Relaxed structures: PdCo2Ge2

In PdCo2Ge2, every Pd atom was replaced by Ni or Pt. Each began in the structure of PdCo2Ge2, and the atoms and the lattice relaxed within its symmetry.

PdCo2Ge2 (P4/mbm), relaxed in PBEsol (GPAW):
{"group": "P4/mbm", "cell": {"a": 6.803, "c": 2.72}, "sites": [["Co", "4g", 0.1391, 0.6391, 0], ["Ge", "4h", 0.1559, 0.3441, 0.5], ["Pd", "2b", 0, 0, 0.5]]}

PdCo2Ge2 (P4/mbm), relaxed in GAM (VASP):
{"group": "P4/mbm", "cell": {"a": 6.818, "c": 2.734}, "sites": [["Co", "4g", 0.1442, 0.6442, 0], ["Ge", "4h", 0.1499, 0.3501, 0.5], ["Pd", "2b", 0, 0, 0.5]]}

NiCo2Ge2 (P4/mbm), relaxed in PBEsol (GPAW):
{"group": "P4/mbm", "cell": {"a": 6.651, "c": 2.693}, "sites": [["Co", "4g", 0.1402, 0.6402, 0], ["Ge", "4h", 0.1579, 0.3421, 0.5], ["Ni", "2b", 0, 0, 0.5]]}

NiCo2Ge2 (P4/mbm), relaxed in GAM (VASP):
{"group": "P4/mbm", "cell": {"a": 6.653, "c": 2.703}, "sites": [["Co", "4g", 0.1449, 0.6449, 0], ["Ge", "4h", 0.1523, 0.3477, 0.5], ["Ni", "2b", 0, 0, 0.5]]}

PtCo2Ge2 (P4/mbm), relaxed in PBEsol (GPAW):
{"group": "P4/mbm", "cell": {"a": 6.806, "c": 2.738}, "sites": [["Co", "4g", 0.1392, 0.6392, 0], ["Ge", "4h", 0.1548, 0.3452, 0.5], ["Pt", "2b", 0, 0, 0.5]]}

PtCo2Ge2 (P4/mbm), relaxed in GAM (VASP):
{"group": "P4/mbm", "cell": {"a": 6.803, "c": 2.751}, "sites": [["Co", "4g", 0.145, 0.645, 0], ["Ge", "4h", 0.1485, 0.3515, 0.5], ["Pt", "2b", 0, 0, 0.5]]}

NiCo2Ge2 (P4/mbm), held on the lattice of PdCo2Ge2, relaxed in r2SCAN (VASP):
{"group": "P4/mbm", "cell": {"a": 6.824, "c": 2.72}, "sites": [["Co", "4g", 0.1384, 0.6384, 0], ["Ge", "4h", 0.1591, 0.3409, 0.5], ["Ni", "2b", 0, 0, 0.5]]}

NiCo2Ge2 (P4/mbm), held on the lattice of PdCo2Ge2, relaxed in PBEsol (GPAW):
{"group": "P4/mbm", "cell": {"a": 6.803, "c": 2.72}, "sites": [["Co", "4g", 0.139, 0.639, 0], ["Ge", "4h", 0.1588, 0.3412, 0.5], ["Ni", "2b", 0, 0, 0.5]]}

NiCo2Ge2 (P4/mbm), held on the lattice of PdCo2Ge2, relaxed in GAM (VASP):
{"group": "P4/mbm", "cell": {"a": 6.818, "c": 2.734}, "sites": [["Co", "4g", 0.1435, 0.6435, 0], ["Ge", "4h", 0.1532, 0.3468, 0.5], ["Ni", "2b", 0, 0, 0.5]]}
